Relaxed structures: Ti4ZnN3

The amount of C in Ti4ZnN3 was varied, by putting it in place of one N atom (site 2 of 2) in cells of 48 and 16 atoms. In each cell the atoms and the lattice relaxed.

Ti4ZnN3 (P63/mmc), relaxed in N12 (VASP):
{"group": "P6_3/mmc", "cell": {"a": 2.967, "c": 23.038}, "sites": [["N", "2a", 0, 0, 0], ["N", "4f", "1/3", "2/3", 0.6059], ["Ti", "4e", 0, 0, 0.153], ["Ti", "4f", "1/3", "2/3", 0.0534], ["Zn", "2c", "1/3", "2/3", 0.25]]}

C substituting for N (site 2 of 2) in Ti4ZnN3 (P63/mmc), 5.56% C, relaxed in r2SCAN (our DFT code):
{"group": "P31m", "cell": {"a": 5.19, "c": 23.173}, "sites": [["C", "1a", 0, 0, 0.607], ["N", "1a", 0, 0, 0.894], ["N", "2b", "1/3", "2/3", 0.6062], ["N", "2b", "1/3", "2/3", 0.8941], ["N", "3c", 0, 0.3333, 0.1066], ["N", "3c", 0, 0.3334, 0.3931], ["N", "3c", 0, 0.6667, 0.0003], ["N", "3c", 0, 0.6672, 0.4991], ["Ti", "1a", 0, 0, 0.0542], ["Ti", "1a", 0, 0, 0.4452], ["Ti", "2b", "1/3", "2/3", 0.0542], ["Ti", "2b", "1/3", "2/3", 0.4459], ["Ti", "3c", 0, 0.3295, 0.5534], ["Ti", "3c", 0, 0.3332, 0.9465], ["Ti", "3c", 0, 0.6636, 0.6546], ["Ti", "3c", 0, 0.6664, 0.3451], ["Ti", "3c", 0, 0.6666, 0.1545], ["Ti", "3c", 0, 0.6668, 0.8461], ["Zn", "1a", 0, 0, 0.2498], ["Zn", "2b", "1/3", "2/3", 0.2498], ["Zn", "3c", 0, 0.3336, 0.7505]]}

C substituting for N (site 2 of 2) in Ti4ZnN3 (P63/mmc), 5.56% C, relaxed in PBEsol (our DFT code):
{"group": "P31m", "cell": {"a": 5.156, "c": 23.022}, "sites": [["C", "1a", 0, 0, 0.607], ["N", "1a", 0, 0, 0.8939], ["N", "2b", "1/3", "2/3", 0.6063], ["N", "2b", "1/3", "2/3", 0.8939], ["N", "3c", 0, 0.3333, 0.1068], ["N", "3c", 0, 0.3334, 0.3929], ["N", "3c", 0, "2/3", 0.0003], ["N", "3c", 0, 0.6672, 0.4991], ["Ti", "1a", 0, 0, 0.0541], ["Ti", "1a", 0, 0, 0.4454], ["Ti", "2b", "1/3", "2/3", 0.0541], ["Ti", "2b", "1/3", "2/3", 0.4459], ["Ti", "3c", 0, 0.3308, 0.5533], ["Ti", "3c", 0, 0.3332, 0.9465], ["Ti", "3c", 0, 0.6632, 0.6544], ["Ti", "3c", 0, 0.6666, 0.3453], ["Ti", "3c", 0, 0.6666, 0.1543], ["Ti", "3c", 0, 0.6667, 0.8463], ["Zn", "1a", 0, 0, 0.2498], ["Zn", "2b", "1/3", "2/3", 0.2498], ["Zn", "3c", 0, 0.333, 0.7505]]}

C substituting for N (site 2 of 2) in Ti4ZnN3 (P63/mmc), 5.56% C, relaxed in N12 (VASP):
{"group": "P31m", "cell": {"a": 5.141, "c": 23.087}, "sites": [["C", "1a", 0, 0, 0.6063], ["N", "1a", 0, 0, 0.8946], ["N", "2b", "1/3", "2/3", 0.6056], ["N", "2b", "1/3", "2/3", 0.8946], ["N", "3c", 0, 0.3334, 0.106], ["N", "3c", 0, 0.3335, 0.3938], ["N", "3c", 0, 0.6667, 0.0003], ["N", "3c", 0, 0.6672, 0.4992], ["Ti", "1a", 0, 0, 0.0537], ["Ti", "1a", 0, 0, 0.4457], ["Ti", "2b", "1/3", "2/3", 0.0536], ["Ti", "2b", "1/3", "2/3", 0.4465], ["Ti", "3c", 0, 0.3293, 0.5529], ["Ti", "3c", 0, 0.3332, 0.947], ["Ti", "3c", 0, 0.6636, 0.653], ["Ti", "3c", 0, 0.6665, 0.3467], ["Ti", "3c", 0, 0.6666, 0.153], ["Ti", "3c", 0, 0.6668, 0.8476], ["Zn", "1a", 0, 0, 0.2499], ["Zn", "2b", "1/3", "2/3", 0.2498], ["Zn", "3c", 0, 0.3334, 0.7504]]}

C substituting for N (site 2 of 2) in Ti4ZnN3 (P63/mmc), 5.56% C, relaxed in HSE06 (our DFT code):
{"group": "P31m", "cell": {"a": 5.168, "c": 23.168}, "sites": [["C", "1a", 0, 0, 0.6063], ["N", "1a", 0, 0, 0.8949], ["N", "2b", "1/3", "2/3", 0.6053], ["N", "2b", "1/3", "2/3", 0.895], ["N", "3c", 0, 0.3328, 0.499], ["N", "3c", 0, 0.3333, 0.0003], ["N", "3c", 0, 0.6663, 0.3938], ["N", "3c", 0, 0.6666, 0.1058], ["Ti", "1a", 0, 0, 0.0541], ["Ti", "1a", 0, 0, 0.4448], ["Ti", "2b", "1/3", "2/3", 0.0539], ["Ti", "2b", "1/3", "2/3", 0.4463], ["Ti", "3c", 0, 0.333, 0.8476], ["Ti", "3c", 0, 0.3334, 0.1531], ["Ti", "3c", 0, 0.3339, 0.3464], ["Ti", "3c", 0, 0.3359, 0.6531], ["Ti", "3c", 0, 0.6672, 0.9468], ["Ti", "3c", 0, 0.6719, 0.5531], ["Zn", "1a", 0, 0, 0.2498], ["Zn", "2b", "1/3", "2/3", 0.2497], ["Zn", "3c", 0, 0.6656, 0.7506]]}

C substituting for N (site 2 of 2) in Ti4ZnN3 (P63/mmc), 16.7% C, relaxed in r2SCAN (our DFT code):
16
Lattice="3.0042 0 0 -1.5021 2.6017 0 0 0 23.2059" pbc="T T T"
N 0 0 0.02
Ti 0 1.734 1.267
N 1.502 0.867 2.479
Ti 0 0 3.587
Zn 0 1.734 5.788
Ti 0 0 7.987
N 1.502 0.867 9.1
Ti 0 1.734 10.323
N 0 0 11.543
Ti 1.502 0.867 12.818
C 0 1.734 14.074
Ti 0 0 15.204
Zn 1.502 0.867 17.445
Ti 0 0 19.658
N 0 1.734 20.769
Ti 1.502 0.867 21.982

C substituting for N (site 2 of 2) in Ti4ZnN3 (P63/mmc), 16.7% C, relaxed in PBEsol (our DFT code):
16
Lattice="2.9845 0 0 -1.4923 2.5847 0 0 0 23.0452" pbc="T T T"
N 0 0 0.02
Ti 0 1.723 1.257
N 1.492 0.862 2.467
Ti 0 0 3.558
Zn 0 1.723 5.749
Ti 0 0 7.938
N 1.492 0.862 9.032
Ti 0 1.723 10.254
N 0 0 11.466
Ti 1.492 0.862 12.721
C 0 1.723 13.977
Ti 0 0 15.097
Zn 1.492 0.862 17.324
Ti 0 0 19.527
N 0 1.723 20.621
Ti 1.492 0.862 21.832

C substituting for N (site 2 of 2) in Ti4ZnN3 (P63/mmc), 16.7% C, relaxed in N12 (VASP):
16
Lattice="2.9751 0 0 -1.4875 2.5765 0 0 0 23.1183" pbc="T T T"
N 0 0 0.012
Ti 0 1.718 1.243
N 1.488 0.859 2.45
Ti 0 0 3.532
Zn 0 1.718 5.77
Ti 0 0 8.005
N 1.488 0.859 9.091
Ti 0 1.718 10.31
N 0 0 11.512
Ti 1.488 0.859 12.762
C 0 1.718 14.007
Ti 0 0 15.114
Zn 1.488 0.859 17.373
Ti 0 0 19.61
N 0 1.718 20.694
Ti 1.488 0.859 21.901

C substituting for N (site 2 of 2) in Ti4ZnN3 (P63/mmc), 16.7% C, relaxed in HSE06 (our DFT code):
16
Lattice="2.9907 0 0 -1.4953 2.59 0 0 0 23.2213" pbc="T T T"
N 0 0 0.021
Ti 0 1.727 1.265
N 1.495 0.863 2.461
Ti 0 0 3.555
Zn 0 1.727 5.79
Ti 0 0 8.022
N 1.495 0.863 9.123
Ti 0 1.727 10.334
N 0 0 11.549
Ti 1.495 0.863 12.816
C 0 1.727 14.064
Ti 0 0 15.181
Zn 1.495 0.863 17.461
Ti 0 0 19.708
N 0 1.727 20.807
Ti 1.495 0.863 22.003
